Relaxed structures: GaAs

In GaAs, one Ga atom in 18 was replaced by Li, Sb or Te. All runs used one cell of 36 atoms, in which the atoms and the lattice relaxed.

Li substituting for Ga in GaAs (P63mc), 1 in 18, relaxed in r2SCAN:
{"group": "R3m", "cell": {"a": 11.949, "c": 19.838}, "sites": [["As", "3a", 0, 0, 0.0138], ["As", "3a", 0, 0, 0.3458], ["As", "3a", 0, 0, 0.6803], ["As", "9b", 0.2216, 0.4433, 0.1814], ["As", "9b", 0.222, 0.444, 0.8446], ["As", "9b", 0.2222, 0.4444, 0.513], ["As", "18c", 0.0024, 0.3348, 0.0131], ["Ga", "3a", 0, 0, 0.556], ["Ga", "3a", 0, 0, 0.8895], ["Ga", "9b", 0.217, 0.1085, 0.3907], ["Ga", "9b", 0.2207, 0.4414, 0.7226], ["Ga", "9b", 0.2219, 0.4439, 0.3885], ["Ga", "18c", 0.0035, 0.3352, 0.8888], ["Li", "3a", 0, 0, 0.2243]]}

Li substituting for Ga in GaAs (P63mc), 1 in 18, relaxed in PBEsol:
{"group": "R3m", "cell": {"a": 11.923, "c": 19.797}, "sites": [["As", "3a", 0, 0, 0.0138], ["As", "3a", 0, 0, 0.345], ["As", "3a", 0, 0, 0.6804], ["As", "9b", 0.2205, 0.1103, 0.1781], ["As", "9b", 0.2216, 0.4431, 0.1815], ["As", "9b", 0.2222, 0.4443, 0.513], ["As", "18c", 0.0027, 0.3349, 0.013], ["Ga", "3a", 0, 0, 0.5561], ["Ga", "3a", 0, 0, 0.8894], ["Ga", "9b", 0.2167, 0.1083, 0.391], ["Ga", "9b", 0.2207, 0.4414, 0.7226], ["Ga", "9b", 0.2219, 0.4437, 0.3884], ["Ga", "18c", 0.0039, 0.3351, 0.8887], ["Li", "3a", 0, 0, 0.2243]]}

Sb substituting for Ga in GaAs (P63mc), 1 in 18, spin-polarized, relaxed in r2SCAN:
{"group": "R3m", "cell": {"a": 12.119, "c": 19.856}, "sites": [["As", "3a", 0, 0, 0.0155], ["As", "3a", 0, 0, 0.3578], ["As", "3a", 0, 0, 0.6805], ["As", "9b", 0.2102, 0.4204, 0.8424], ["As", "9b", 0.2218, 0.4435, 0.181], ["As", "9b", 0.2219, 0.111, 0.8475], ["As", "18c", 0.0006, 0.3349, 0.0134], ["Ga", "3a", 0, 0, 0.5552], ["Ga", "3a", 0, 0, 0.8902], ["Ga", "9b", 0.2204, 0.4408, 0.0568], ["Ga", "9b", 0.2204, 0.4409, 0.7192], ["Ga", "9b", 0.2218, 0.1109, 0.7225], ["Ga", "18c", 0.0007, 0.3371, 0.2226], ["Sb", "3a", 0, 0, 0.2198]]}

Sb substituting for Ga in GaAs (P63mc), 1 in 18, spin-polarized, relaxed in PBEsol:
{"group": "R3m", "cell": {"a": 12.105, "c": 19.785}, "sites": [["As", "3a", 0, 0, 0.0158], ["As", "3a", 0, 0, 0.3577], ["As", "3a", 0, 0, 0.6803], ["As", "9b", 0.2105, 0.421, 0.8428], ["As", "9b", 0.2217, 0.1108, 0.8476], ["As", "9b", 0.2219, 0.4439, 0.1808], ["As", "18c", 0.0003, 0.3349, 0.0135], ["Ga", "3a", 0, 0, 0.5548], ["Ga", "3a", 0, 0, 0.8904], ["Ga", "9b", 0.2202, 0.4404, 0.0563], ["Ga", "9b", 0.2206, 0.4412, 0.7192], ["Ga", "9b", 0.2213, 0.1107, 0.7226], ["Ga", "18c", 0.0012, 0.3375, 0.2226], ["Sb", "3a", 0, 0, 0.2197]]}

Te substituting for Ga in GaAs (P63mc), 1 in 18, spin-polarized, relaxed in r2SCAN:
{"group": "R3m", "cell": {"a": 12.107, "c": 19.889}, "sites": [["As", "3a", 0, 0, 0.0181], ["As", "3a", 0, 0, 0.3529], ["As", "3a", 0, 0, 0.6815], ["As", "9b", 0.2056, 0.4111, 0.8417], ["As", "9b", 0.222, 0.111, 0.8485], ["As", "9b", 0.222, 0.444, 0.1814], ["As", "18c", 0.0012, 0.3318, 0.3473], ["Ga", "3a", 0, 0, 0.5563], ["Ga", "3a", 0, 0, 0.8924], ["Ga", "9b", 0.2191, 0.4382, 0.7194], ["Ga", "9b", 0.2211, 0.1106, 0.3904], ["Ga", "9b", 0.2221, 0.111, 0.7236], ["Ga", "18c", 0.0021, 0.3385, 0.2239], ["Te", "3a", 0, 0, 0.1995]]}

Te substituting for Ga in GaAs (P63mc), 1 in 18, spin-polarized, relaxed in PBEsol (doubtful):
{"group": "R3m", "cell": {"a": 12.109, "c": 19.833}, "sites": [["As", "3a", 0, 0, 0.0187], ["As", "3a", 0, 0, 0.3538], ["As", "3a", 0, 0, 0.6809], ["As", "9b", 0.2064, 0.4129, 0.8422], ["As", "9b", 0.2209, 0.1105, 0.8484], ["As", "9b", 0.2222, 0.4443, 0.1806], ["As", "18c", 0.0008, 0.3356, 0.014], ["Ga", "3a", 0, 0, 0.5555], ["Ga", "3a", 0, 0, 0.8929], ["Ga", "9b", 0.2197, 0.4393, 0.7193], ["Ga", "9b", 0.2213, 0.1107, 0.7233], ["Ga", "9b", 0.2218, 0.4435, 0.0562], ["Ga", "18c", 0.0025, 0.3393, 0.2238], ["Te", "3a", 0, 0, 0.2051]]}
